Tetragonal CsLuCl4 from first principles

CsLuCl4 was modelled from CsScCl4 (P42/nmc; itself made from CsGaH4 by substitution) by replacing Sc by Lu.

Structure relaxed by PBEsol in the program VASP. Relaxed separately: the machine-learned potential PET-OMAD-S.

Computing times, on virtual CPUs of a shared server
Method | k-points | One run
PBEsol (VASP) | 4×4×3 | 3.8 min on 2 CPUs
PET-OMAD-S | n/a | under 1 s on 1 CPU
One run is the wall time to compute the 12-atom cell from scratch, at fixed geometry with those k-points, plus any analysis of its bands, orbitals and charges, which differs between methods.

A machine-learned potential finds that this structure, once disturbed, distorts and gains at least 54 meV per atom.

The crystal is tetragonal (P42/nmc). Its primitive cell in POSCAR format:
CsLuCl4
1.0
-7.3049 0 0
0 -7.3049 0
0 0 8.8429
Cl Lu Cs
8 2 2
Direct
0 0.7354 0.8342
0 0.2646 0.8342
0.7354 0 0.1658
0.2646 0 0.1658
0.2354 0.5 0.3342
0.7646 0.5 0.3342
0.5 0.2354 0.6658
0.5 0.7646 0.6658
0 0 0
0.5 0.5 0.5
0.5 0.5 0
0 0 0.5

Cs has 4 Cl at 3.53 Å; Lu has 4 Cl at 2.43 Å.

At 0 K, PET-OMAD-S finds it unstable, with imaginary vibration at the zone centre (down to 47i cm⁻¹).

Band gap (eV): PBEsol gives 4.90
Formation energy (eV/atom): PBEsol gives −2.087, PET-OMAD-S gives −1.931
Volume per atom (Å³): PBEsol gives 39.32, PET-OMAD-S gives 39.18
Harmonic-mean electron mass (m_e): PBEsol gives 0.496
Harmonic-mean hole mass (m_e): PBEsol gives 2.15

In PBEsol the gap is direct; the valence edge is mainly Cl p. Local-orbital PBE in the program CP2K disagrees on the volume per atom, giving 43.39 Å³.